Computed properties of Sn3N4 (Pnma)

Sn3N4 was modelled from Zr3N4 (Pnma) by replacing Zr by Sn.

Method
Our DFT code relaxed the cell in PBEsol, with our DFT code's soft PAW datasets, plane waves to 420 eV, Gaussian smearing of 0.02 eV. A copy was also relaxed with the hybrid HSE06 (our DFT code).

Computing times, on virtual CPUs of a shared AMD EPYC server
Method | k-points | One run
PBEsol (our DFT code) | 2×7×2 | 62 s on 1 CPU
r2SCAN (our DFT code) | 2×7×2 | 51 s on 1 CPU
HSE06 (our DFT code) | 2×5×2 | 1.9 min on 2 CPUs
HSEsol+SOC (our DFT code) | 2×5×2 | 2.8 min on 12 CPUs
One run is the wall time to compute the 28-atom cell from scratch, at fixed geometry with those k-points, plus any analysis of its bands, orbitals and charges, which differs between methods. Semilocal runs correct the energies, forces and stresses of HSE06 (our DFT code) and HSEsol+SOC (our DFT code) for a coarse k-mesh, and a single run's time leaves them out.

A machine-learned potential finds that this structure, once disturbed, distorts and gains at least 42 meV per atom. The HSE06 k-mesh is coarse, which can put its gap about 0.1 eV off.

Structure
{"space_group": "Pnma (No. 62)", "abc_angstrom": [10.282, 3.259, 10.617], "angles": [90, 90, 90], "sites": [["N", "4c", 0.0304, 0.25, 0.2215], ["N", "4c", 0.2412, 0.25, 0.7713], ["N", "4c", 0.1258, 0.75, 0.0101], ["N", "4c", 0.3914, 0.25, 0.0243], ["Sn", "4c", 0.0647, 0.25, 0.8733], ["Sn", "4c", 0.1007, 0.25, 0.4023], ["Sn", "4c", 0.2221, 0.25, 0.1393]]}

Properties
Property | Method and value
Band gap (eV) | PBEsol gives 0.35, HSE06 gives 1.46
Formation energy (eV/atom) | PBEsol gives 0.233, HSE06 gives 0.423
Volume per atom (Å³) | PBEsol gives 12.70, HSE06 gives 12.59
Harmonic-mean electron mass (m_e) | PBEsol gives 0.101, HSE06 gives 0.134

In PBEsol the gap is indirect; the valence edge is mainly N p; the conduction edge is mainly Sn s and N s. In VASP, PBEsol gives a formation energy of 0.193 eV/atom. GAM in the program VASP disagrees on the formation energy, giving 0.607 eV/atom.

Experiment
A sample of this composition has been made, with a cell that fits Fd-3m (Shemkunas et al., 2002).

Stability
At 0 K, PBEsol finds it unstable, with imaginary vibration at the zone centre (down to 77i cm⁻¹). In PBEsol it is unstable against its elements.